Relaxed structures: Y2PTe

The amount of S in Y2PTe was varied, by putting it in place of one P atom in cells of 28 and 16 atoms. In each cell the atoms and the lattice relaxed.

Y2PTe (R3m), relaxed in PBEsol (our DFT code):
{"group": "R3m", "cell": {"a": 4.021, "c": 21.447}, "sites": [["P", "3a", 0, 0, 0.4047], ["Te", "3a", 0, 0, 0.2358], ["Y", "3a", 0, 0, 0.8062], ["Y", "3a", 0, 0, 0.9995]]}

Y2PTe (R3m), relaxed in r2SCAN+SOC (our DFT code):
{"group": "R3m", "cell": {"a": 4.08, "c": 21.705}, "sites": [["P", "3a", 0, 0, 0.595], ["Te", "3a", 0, 0, 0.7644], ["Y", "3a", 0, 0, 0.0001], ["Y", "3a", 0, 0, 0.1941]]}

Y2PTe (R3m), relaxed in HSE06 (our DFT code):
{"group": "R3m", "cell": {"a": 4.064, "c": 21.626}, "sites": [["P", "3a", 0, 0, 0.5951], ["Te", "3a", 0, 0, 0.7643], ["Y", "3a", 0, 0, 0.0003], ["Y", "3a", 0, 0, 0.1941]]}

Y2PTe (R3m), relaxed in optB88-vdW (CP2K):
{"group": "R3m", "cell": {"a": 4.076, "c": 21.706}, "sites": [["P", "3a", 0, 0, 0.5949], ["Te", "3a", 0, 0, 0.7645], ["Y", "3a", 0, 0, 0.0003], ["Y", "3a", 0, 0, 0.194]]}

S substituting for P in Y2PTe (R3m), 14.3% S, relaxed in r2SCAN (our DFT code):
{"group": "R3", "cell": {"a": 10.778, "c": 21.657}, "sites": [["P", "9b", 0.0481, 0.2389, 0.6905], ["P", "9b", 0.143, 0.7153, 0.0235], ["S", "3a", 0, 0, 0.0224], ["Te", "3a", 0, 0, 0.1917], ["Te", "9b", 0.0474, 0.2375, 0.8602], ["Te", "9b", 0.1432, 0.7145, 0.193], ["Y", "3a", 0, 0, 0.4283], ["Y", "3a", 0, 0, 0.6232], ["Y", "9b", 0.0477, 0.2389, 0.0956], ["Y", "9b", 0.0482, 0.2386, 0.2895], ["Y", "9b", 0.1403, 0.7148, 0.6226], ["Y", "9b", 0.1424, 0.7143, 0.4287]]}

S substituting for P in Y2PTe (R3m), 14.3% S, relaxed in PBEsol (our DFT code):
{"group": "R3", "cell": {"a": 10.616, "c": 21.411}, "sites": [["P", "9b", 0.0481, 0.2389, 0.9764], ["P", "9b", 0.1429, 0.7151, 0.3095], ["S", "3a", 0, 0, 0.3089], ["Te", "3a", 0, 0, 0.4778], ["Te", "9b", 0.0475, 0.2377, 0.1454], ["Te", "9b", 0.1429, 0.7143, 0.4784], ["Y", "3a", 0, 0, 0.7144], ["Y", "3a", 0, 0, 0.9084], ["Y", "9b", 0.0476, 0.238, 0.3814], ["Y", "9b", 0.0481, 0.2386, 0.5749], ["Y", "9b", 0.1413, 0.7146, 0.9082], ["Y", "9b", 0.1427, 0.7144, 0.7146]]}

S substituting for P in Y2PTe (R3m), 14.3% S, relaxed in r2SCAN+SOC (our DFT code):
{"group": "R3", "cell": {"a": 10.775, "c": 21.659}, "sites": [["P", "9b", 0.048, 0.2389, 0.6905], ["P", "9b", 0.143, 0.7153, 0.0235], ["S", "3a", 0, 0, 0.0224], ["Te", "3a", 0, 0, 0.1917], ["Te", "9b", 0.0474, 0.2375, 0.8602], ["Te", "9b", 0.1432, 0.7144, 0.193], ["Y", "3a", 0, 0, 0.4283], ["Y", "3a", 0, 0, 0.6231], ["Y", "9b", 0.0477, 0.2388, 0.0956], ["Y", "9b", 0.0482, 0.2386, 0.2894], ["Y", "9b", 0.1403, 0.7148, 0.6226], ["Y", "9b", 0.1424, 0.7143, 0.4287]]}

S substituting for P in Y2PTe (R3m), 14.3% S, relaxed in HSE06 (our DFT code):
{"group": "R3", "cell": {"a": 10.73, "c": 21.584}, "sites": [["P", "9b", 0.0486, 0.8097, 0.6431], ["P", "9b", 0.1425, 0.4278, 0.9761], ["S", "3a", 0, 0, 0.9774], ["Te", "3a", 0, 0, 0.8084], ["Te", "9b", 0.0478, 0.8099, 0.4739], ["Te", "9b", 0.1433, 0.4292, 0.8067], ["Y", "3a", 0, 0, 0.3769], ["Y", "3a", 0, 0, 0.5716], ["Y", "9b", 0.0476, 0.8091, 0.2379], ["Y", "9b", 0.0481, 0.807, 0.0441], ["Y", "9b", 0.1421, 0.4278, 0.571], ["Y", "9b", 0.1429, 0.4281, 0.3772]]}

S substituting for P in Y2PTe (R3m), 14.3% S, relaxed in optB88-vdW (CP2K):
{"group": "R3", "cell": {"a": 10.764, "c": 21.668}, "sites": [["P", "9b", 0.0485, 0.8097, 0.2147], ["P", "9b", 0.1425, 0.4278, 0.5477], ["S", "3a", 0, 0, 0.5489], ["Te", "3a", 0, 0, 0.3794], ["Te", "9b", 0.0477, 0.8098, 0.0451], ["Te", "9b", 0.1432, 0.4291, 0.3779], ["Y", "3a", 0, 0, 0.1429], ["Y", "3a", 0, 0, 0.9485], ["Y", "9b", 0.0477, 0.8092, 0.8093], ["Y", "9b", 0.048, 0.8074, 0.6155], ["Y", "9b", 0.1425, 0.4283, 0.1425], ["Y", "9b", 0.143, 0.4282, 0.9488]]}

S substituting for P in Y2PTe (R3m), 25% S, relaxed in r2SCAN (our DFT code):
{"group": "R3m", "cell": {"a": 8.138, "c": 21.619}, "sites": [["P", "9b", 0.0002, 0.5001, 0.4049], ["S", "3a", 0, 0, 0.406], ["Te", "3a", 0, 0, 0.2368], ["Te", "9b", 0.0017, 0.5008, 0.2351], ["Y", "3a", 0, 0, 0.8058], ["Y", "3a", 0, 0, 0.9996], ["Y", "9b", 0.005, 0.5025, 0.8057], ["Y", "9b", 0.1681, 0.3362, 0.3332]]}

S substituting for P in Y2PTe (R3m), 25% S, relaxed in PBEsol (our DFT code):
{"group": "R3m", "cell": {"a": 8.012, "c": 21.383}, "sites": [["P", "9b", 0.0002, 0.5001, 0.4047], ["S", "3a", 0, 0, 0.4052], ["Te", "3a", 0, 0, 0.2363], ["Te", "9b", 0.0015, 0.5008, 0.2356], ["Y", "3a", 0, 0, 0.8063], ["Y", "3a", 0, 0, 0.9993], ["Y", "9b", 0.003, 0.5015, 0.806], ["Y", "9b", 0.1673, 0.3345, 0.3331]]}

S substituting for P in Y2PTe (R3m), 25% S, relaxed in r2SCAN+SOC (our DFT code):
{"group": "R3m", "cell": {"a": 8.136, "c": 21.62}, "sites": [["P", "9b", 0.1668, 0.3336, 0.4284], ["S", "3a", 0, 0, 0.094], ["Te", "3a", 0, 0, 0.2632], ["Te", "9b", 0.1675, 0.335, 0.5982], ["Y", "3a", 0, 0, 0.5004], ["Y", "3a", 0, 0, 0.6942], ["Y", "9b", 0.0028, 0.5014, 0.5001], ["Y", "9b", 0.1692, 0.3383, 0.0276]]}

S substituting for P in Y2PTe (R3m), 25% S, relaxed in HSE06 (our DFT code):
{"group": "R3m", "cell": {"a": 8.103, "c": 21.543}, "sites": [["P", "9b", 0.0003, 0.5001, 0.4048], ["S", "3a", 0, 0, 0.4058], ["Te", "3a", 0, 0, 0.2369], ["Te", "9b", 0.0017, 0.5008, 0.2353], ["Y", "3a", 0, 0, 0.8059], ["Y", "3a", 0, 0, 0.9995], ["Y", "9b", 0.0049, 0.5025, 0.8057], ["Y", "9b", 0.168, 0.336, 0.3332]]}

S substituting for P in Y2PTe (R3m), 25% S, relaxed in optB88-vdW (CP2K):
{"group": "R3m", "cell": {"a": 8.127, "c": 21.634}, "sites": [["P", "9b", 0.1668, 0.3336, 0.9283], ["S", "3a", 0, 0, 0.5942], ["Te", "3a", 0, 0, 0.7636], ["Te", "9b", 0.1674, 0.3348, 0.0982], ["Y", "3a", 0, 0, 0.0005], ["Y", "3a", 0, 0, 0.194], ["Y", "9b", 0.0021, 0.501, 0.0002], ["Y", "9b", 0.1687, 0.3374, 0.5275]]}
